Crystal record: Au4In4BiSb (P-3m1)

Au4In4BiSb was modelled from Au2In2Sb (P-3m1; itself made from Au3In2 by substitution) by making a 1 + 1 superlattice of Sb and Bi (0001) planes (on the ordered crystal's own axes).

Method
Structure relaxed by r2SCAN in the program VASP. Relaxed separately: PBEsol (VASP) and the machine-learned potential PET-MAD-S 1.6.

Computing times, on virtual CPUs of a shared Intel Xeon server
Method | k-points | One run
r2SCAN (VASP) | 8×8×2 | not given
r2SCAN (GPAW) | 8×8×2 | 9.8 min on 8 CPUs
PBEsol (VASP) | 8×8×2 | not given
rMS-RPBEl (VASP) | 8×8×2 | not given
revTPSS (VASP) | 8×8×2 | not given
PET-MAD-S 1.6 | n/a | under 1 s on 1 CPU
One run is the wall time to compute the 10-atom cell from scratch, at fixed geometry with those k-points, plus any analysis of its bands, orbitals and charges, which differs between methods.

The density of states is a broadened average over interpolated bands, and can be 20% or more from the value at the Fermi level itself.

Structure
The crystal is trigonal, P-3m1 (No. 164), with a = 4.523 Å, c = 13.871 Å. Its sites are In 2d (2/3, 1/3, 0.1827), 2d (1/3, 2/3, 0.3255); Bi 1a (0, 0, 0); Sb 1b (0, 0, 1/2); Au 2d (2/3, 1/3, 0.3948), 2d (1/3, 2/3, 0.1180).

Stability
At 0 K, PET-MAD-S 1.6 finds no imaginary vibration in a supercell of 40 atoms.

Properties
Formation energy (eV/atom): r2SCAN gives −0.140, PBEsol gives −0.115, PET-MAD-S 1.6 gives −0.153
Volume per atom (Å³): r2SCAN gives 24.58, PBEsol gives 23.92, PET-MAD-S 1.6 gives 24.32
Bulk modulus (GPa): PET-MAD-S 1.6 gives 67
Density of states within 0.4 eV of E_F (states/eV per atom): r2SCAN gives 0.39, PBEsol gives 0.41

It has no band gap in r2SCAN.